Relaxed structures: BaRhZn2

In BaRhZn2, one Rh atom in 8 was replaced by Fe or Co. All runs used one cell of 32 atoms, in which the atoms and the lattice relaxed.

BaRhZn2 (R3m), relaxed in r2SCAN:
{"group": "R3m", "cell": {"a": 4.389, "c": 16.991}, "sites": [["Ba", "3a", 0, 0, 0.9991], ["Rh", "3a", 0, 0, 0.8126], ["Zn", "3a", 0, 0, 0.1854], ["Zn", "3a", 0, 0, 0.4851]]}

BaRhZn2 (R3m), relaxed in r2SCAN+rVV10:
{"group": "R3m", "cell": {"a": 4.367, "c": 16.851}, "sites": [["Ba", "3a", 0, 0, 0.9991], ["Rh", "3a", 0, 0, 0.8116], ["Zn", "3a", 0, 0, 0.1862], ["Zn", "3a", 0, 0, 0.4853]]}

BaRhZn2 (R3m), relaxed in HSE06:
{"group": "R3m", "cell": {"a": 4.433, "c": 16.983}, "sites": [["Ba", "3a", 0, 0, 0.0012], ["Rh", "3a", 0, 0, 0.186], ["Zn", "3a", 0, 0, 0.5159], ["Zn", "3a", 0, 0, 0.8147]]}

Fe substituting for Rh in BaRhZn2 (R3m), 1 in 8, spin-polarized, relaxed in r2SCAN:
{"group": "R3m", "cell": {"a": 8.789, "c": 33.979}, "sites": [["Ba", "3a", 0, 0, 0.0022], ["Ba", "3a", 0, 0, 0.4998], ["Ba", "9b", 0.0002, 0.5001, 0.9992], ["Ba", "9b", 0.1696, 0.3392, 0.8315], ["Fe", "3a", 0, 0, 0.9091], ["Rh", "3a", 0, 0, 0.4058], ["Rh", "9b", 0.0004, 0.5002, 0.9071], ["Rh", "9b", 0.1669, 0.3338, 0.7387], ["Zn", "3a", 0, 0, 0.0943], ["Zn", "3a", 0, 0, 0.2424], ["Zn", "3a", 0, 0, 0.5921], ["Zn", "3a", 0, 0, 0.7425], ["Zn", "9b", 0.0004, 0.5002, 0.5916], ["Zn", "9b", 0.1667, 0.3333, 0.4261], ["Zn", "9b", 0.1669, 0.3338, 0.0759], ["Zn", "9b", 0.1671, 0.3341, 0.5768]]}

Fe substituting for Rh in BaRhZn2 (R3m), 1 in 8, spin-polarized, relaxed in PBEsol:
{"group": "R3m", "cell": {"a": 8.707, "c": 33.344}, "sites": [["Ba", "3a", 0, 0, 0.5003], ["Ba", "3a", 0, 0, 0.9989], ["Ba", "9b", 0.003, 0.5015, 0.5011], ["Ba", "9b", 0.1667, 0.3334, 0.3342], ["Fe", "3a", 0, 0, 0.0941], ["Rh", "3a", 0, 0, 0.5949], ["Rh", "9b", 0.0004, 0.5002, 0.5946], ["Rh", "9b", 0.167, 0.334, 0.4274], ["Zn", "3a", 0, 0, 0.2576], ["Zn", "3a", 0, 0, 0.4075], ["Zn", "3a", 0, 0, 0.7562], ["Zn", "3a", 0, 0, 0.9058], ["Zn", "9b", 0.0004, 0.5002, 0.2573], ["Zn", "9b", 0.0035, 0.5018, 0.7566], ["Zn", "9b", 0.1667, 0.3334, 0.2403], ["Zn", "9b", 0.1689, 0.3379, 0.7405]]}

Fe substituting for Rh in BaRhZn2 (R3m), 1 in 8, spin-polarized, relaxed in r2SCAN+rVV10:
{"group": "R3m", "cell": {"a": 8.745, "c": 33.693}, "sites": [["Ba", "3a", 0, 0, 0.0018], ["Ba", "3a", 0, 0, 0.4998], ["Ba", "9b", 0.0002, 0.5001, 0.9992], ["Ba", "9b", 0.1695, 0.3389, 0.8317], ["Fe", "3a", 0, 0, 0.909], ["Rh", "3a", 0, 0, 0.4053], ["Rh", "9b", 0.0002, 0.5001, 0.9065], ["Rh", "9b", 0.1669, 0.3338, 0.7382], ["Zn", "3a", 0, 0, 0.0944], ["Zn", "3a", 0, 0, 0.2425], ["Zn", "3a", 0, 0, 0.5925], ["Zn", "3a", 0, 0, 0.7427], ["Zn", "9b", 0.0004, 0.5002, 0.592], ["Zn", "9b", 0.1667, 0.3334, 0.4264], ["Zn", "9b", 0.1669, 0.3338, 0.0761], ["Zn", "9b", 0.1673, 0.3347, 0.5768]]}

Co substituting for Rh in BaRhZn2 (R3m), 1 in 8, relaxed in r2SCAN:
{"group": "R3m", "cell": {"a": 8.746, "c": 33.965}, "sites": [["Ba", "3a", 0, 0, 0.0004], ["Ba", "3a", 0, 0, 0.4994], ["Ba", "9b", 0.1668, 0.3337, 0.3324], ["Ba", "9b", 0.1675, 0.3349, 0.8327], ["Co", "3a", 0, 0, 0.9111], ["Rh", "3a", 0, 0, 0.4048], ["Rh", "9b", 0, 0.5, 0.4058], ["Rh", "9b", 0.1667, 0.3335, 0.2395], ["Zn", "3a", 0, 0, 0.0936], ["Zn", "3a", 0, 0, 0.2436], ["Zn", "3a", 0, 0, 0.5916], ["Zn", "3a", 0, 0, 0.7423], ["Zn", "9b", 0.0002, 0.5001, 0.0928], ["Zn", "9b", 0.0059, 0.503, 0.5922], ["Zn", "9b", 0.1668, 0.3336, 0.0758], ["Zn", "9b", 0.1702, 0.3403, 0.5762]]}

Co substituting for Rh in BaRhZn2 (R3m), 1 in 8, relaxed in PBEsol:
{"group": "R3m", "cell": {"a": 8.688, "c": 33.289}, "sites": [["Ba", "3a", 0, 0, 0.4994], ["Ba", "3a", 0, 0, 0.9999], ["Ba", "9b", 0.1668, 0.3336, 0.3325], ["Ba", "9b", 0.1673, 0.3346, 0.8327], ["Co", "3a", 0, 0, 0.9104], ["Rh", "3a", 0, 0, 0.4043], ["Rh", "9b", 0.1667, 0.3333, 0.7385], ["Rh", "9b", 0.1669, 0.3338, 0.2387], ["Zn", "3a", 0, 0, 0.0938], ["Zn", "3a", 0, 0, 0.2435], ["Zn", "3a", 0, 0, 0.5924], ["Zn", "3a", 0, 0, 0.7425], ["Zn", "9b", 0.0002, 0.5001, 0.0934], ["Zn", "9b", 0.0051, 0.5025, 0.5929], ["Zn", "9b", 0.1668, 0.3335, 0.0759], ["Zn", "9b", 0.1701, 0.3402, 0.5762]]}

Co substituting for Rh in BaRhZn2 (R3m), 1 in 8, relaxed in r2SCAN+rVV10:
{"group": "R3m", "cell": {"a": 8.703, "c": 33.687}, "sites": [["Ba", "3a", 0, 0, 0.5007], ["Ba", "3a", 0, 0, 0.9997], ["Ba", "9b", 0.0004, 0.5002, 0.0009], ["Ba", "9b", 0.0015, 0.5007, 0.5006], ["Co", "3a", 0, 0, 0.0891], ["Rh", "3a", 0, 0, 0.5957], ["Rh", "9b", 0.0002, 0.5001, 0.0944], ["Rh", "9b", 0.1667, 0.3334, 0.928], ["Zn", "3a", 0, 0, 0.2575], ["Zn", "3a", 0, 0, 0.4081], ["Zn", "3a", 0, 0, 0.7563], ["Zn", "3a", 0, 0, 0.9061], ["Zn", "9b", 0.0003, 0.5001, 0.2574], ["Zn", "9b", 0.0071, 0.5035, 0.7571], ["Zn", "9b", 0.1668, 0.3336, 0.2402], ["Zn", "9b", 0.1695, 0.339, 0.7407]]}

Co substituting for Rh in BaRhZn2 (R3m), 1 in 8, relaxed in HSE06:
{"group": "R3m", "cell": {"a": 8.839, "c": 33.923}, "sites": [["Ba", "3a", 0, 0, 0.4994], ["Ba", "3a", 0, 0, 0.9996], ["Ba", "9b", 0.1669, 0.3338, 0.3323], ["Ba", "9b", 0.1677, 0.3354, 0.8325], ["Co", "3a", 0, 0, 0.9123], ["Rh", "3a", 0, 0, 0.4058], ["Rh", "9b", 0.0001, 0.5, 0.4066], ["Rh", "9b", 0.1667, 0.3334, 0.2401], ["Zn", "3a", 0, 0, 0.0931], ["Zn", "3a", 0, 0, 0.2429], ["Zn", "3a", 0, 0, 0.5917], ["Zn", "3a", 0, 0, 0.742], ["Zn", "9b", 0.0002, 0.5001, 0.0926], ["Zn", "9b", 0.0053, 0.5027, 0.5922], ["Zn", "9b", 0.1667, 0.3335, 0.0752], ["Zn", "9b", 0.1701, 0.3401, 0.5759]]}
